NaNiSi2O6 (C222)

The starting structure is that of LiFeSi2O6 (C222), with Fe replaced by Ni, and Li replaced by Na.

VASP relaxed the atoms and the lattice in PBE+U, with PBE PAW potentials (O, Na_pv, Si, Ni_pv), a 520 eV cutoff, Gaussian smearing of 0.05 eV, U = 6.2 eV on Ni d and 5×5×5 k-points along the computed cell's own vectors. r2SCAN was run once at that geometry, with no U, from the same starting spins. The spins are collinear and spin–orbit coupling is left out, so no moment has an orbital part. An atom's moment is the part within a sphere round it, so the atoms' moments needn't add up to the cell's. In a test, such moments on V to Ni lay typically 0.2 to 0.4 μB from measured ordered moments. In a test, a search of spin orders like the one below ended with antiparallel spins for three in four known antiferromagnets, and with parallel ones for seven in eight ferromagnets.

Computing times, on virtual CPUs of a shared server
Method | k-points | Work | Runs | Total CPU time
PBE+U (VASP) | 5×5×5 | 1 cell of 20 atoms, relaxed | 16 | 3.8 h
r2SCAN (VASP) | 5×5×5 | 1 cell of 20 atoms, fixed geometry | 1 | 55 min
A total includes any relaxation, mostly from another method's geometry, and further runs for band edges, spin states, other properties or references, whose cells and meshes can differ.

The PBE+U formation energy is against the pure elements, each relaxed by the same method but with no U on Ni. It includes the fitted corrections of Wang et al. (2021) that the Materials Project uses: −0.687 eV for each O and −2.541 eV for each Ni. In a test on known compounds, such values lay typically 0.05 eV per atom from measured enthalpies, and over 0.18 in one case of ten. It doesn't show whether the crystal is stable against other compounds.

The crystal is orthorhombic (C222). Its 20-atom cell in fractional coordinates:
a, b, c = 5.532, 7.798, 7.798 Å; α, β, γ = 90.39°, 69.22°, 69.22°
O 0.4033 0.9803 0.8002
O 0.8162 0.3002 0.4803
O 0.7791 0.9709 0.4709
O 0.2209 0.5291 0.0291
O 0.1838 0.5197 0.6998
O 0.5967 0.1998 0.0197
O 0.4033 0.4803 0.3002
O 0.8162 0.8002 0.9803
O 0.7791 0.4709 0.9709
O 0.2209 0.0291 0.5291
O 0.1838 0.0197 0.1998
O 0.5967 0.6998 0.5197
Na 0 0 0
Na 0 0.5 0.5
Si 0 0.578 0.922
Si 0.5 0.922 0.578
Si 0 0.078 0.422
Si 0.5 0.422 0.078
Ni 0.5 0 0
Ni 0.5 0.5 0.5

Spin moments in μB, in the same order of atoms:
PBE+U: 0.15 −0.15 0.00 0.00 −0.15 0.15 −0.15 0.15 0.00 0.00 0.15 −0.15 0.00 0.00 0.00 0.00 0.00 0.00 2.15 −2.15
r2SCAN: 0.17 −0.17 0.00 0.00 −0.17 0.17 −0.17 0.17 0.00 0.00 0.17 −0.17 0.00 0.00 0.00 0.00 0.00 0.00 2.02 −2.02

Property | Method and value
Net spin moment of the 20-atom cell | PBE+U gives 0.00 μB, r2SCAN gives 0.00 μB
Formation energy | PBE+U gives −2.414 eV/atom
Volume | PBE+U gives 14.53 Å³ per atom

In PBE+U the state given has antiparallel spins that cancel, and a gap at the computed k-points. Its spins started with sizes of 1 μB on Ni. The cell was doubled to hold this order. The crystal was first relaxed from a start with parallel spins, and two other patterns of signs were then tried at that geometry. The lower lay 2 meV per atom of Ni below the first state, so it was relaxed in its turn and is the one given. The first had parallel spins, with a net moment of 6.00 μB for this cell. So small a difference leaves the true order open. The relaxation kept the symmetry of the atoms and their starting spins. Any distortions of under 0.02 Å were then averaged out.